SrAgOF (P4/nmm)

This crystal was modelled from BaCuOF (P4/nmm; itself made from BaCuSF by substitution) by replacing Ba by Pb, then replacing Cu by Ag, then replacing Pb by Sr.

We optimised the atoms and lattice with plane-wave PBE in VASP, keeping the symmetry. We then ran the hybrid PBE0@PBE (GPAW) and r2SCAN (GPAW) on the result. For comparison we relaxed it with the machine-learned potential SevenNet-0.

Computing times, on virtual CPUs of a shared server
Method | k-points | One run
PBE (VASP) | 7×7×3 | not given
r2SCAN (GPAW) | 7×7×3 | 4.8 min on 2 CPUs
PBE0@PBE (GPAW) | 4×4×2 | 3 min on 4 CPUs
SevenNet-0 | n/a | under 1 s on 1 CPU
One run is the wall time to compute the 8-atom cell from scratch, at fixed geometry with those k-points, plus any analysis of its bands, orbitals and charges, which differs between methods.

A machine-learned potential finds that this structure, once disturbed, distorts and gains at least 145 meV per atom.

The crystal is tetragonal (P4/nmm). Its primitive cell in POSCAR format:
SrAgOF
1.0
3.8329 0 0
0 3.8329 0
0 0 8.7279
O F Ag Sr
2 2 2 2
Direct
0 0.5 0.3087
0.5 0 0.6913
0.5 0.5 0
0 0 0
0.5 0.5 0.5
0 0 0.5
0 0.5 0.8249
0.5 0 0.1751

Sr has 4 F at 2.45 Å.

Property | Method and value
Band gap (eV) | PBE gives 0.38, PBE0@PBE gives 2.26, r2SCAN gives 0.66
Formation energy (eV/atom) | PBE gives −1.985, SevenNet-0 gives −1.990
Volume per atom (Å³) | PBE gives 16.03, SevenNet-0 gives 16.18
Harmonic-mean electron mass (m_e) | PBE gives 0.402

In PBE the gap is direct; the valence edge is mainly O p and Ag d; the conduction edge is mainly O p and Ag s.

At 0 K, SevenNet-0 finds it unstable, with imaginary vibration at the zone centre (down to 146i cm⁻¹).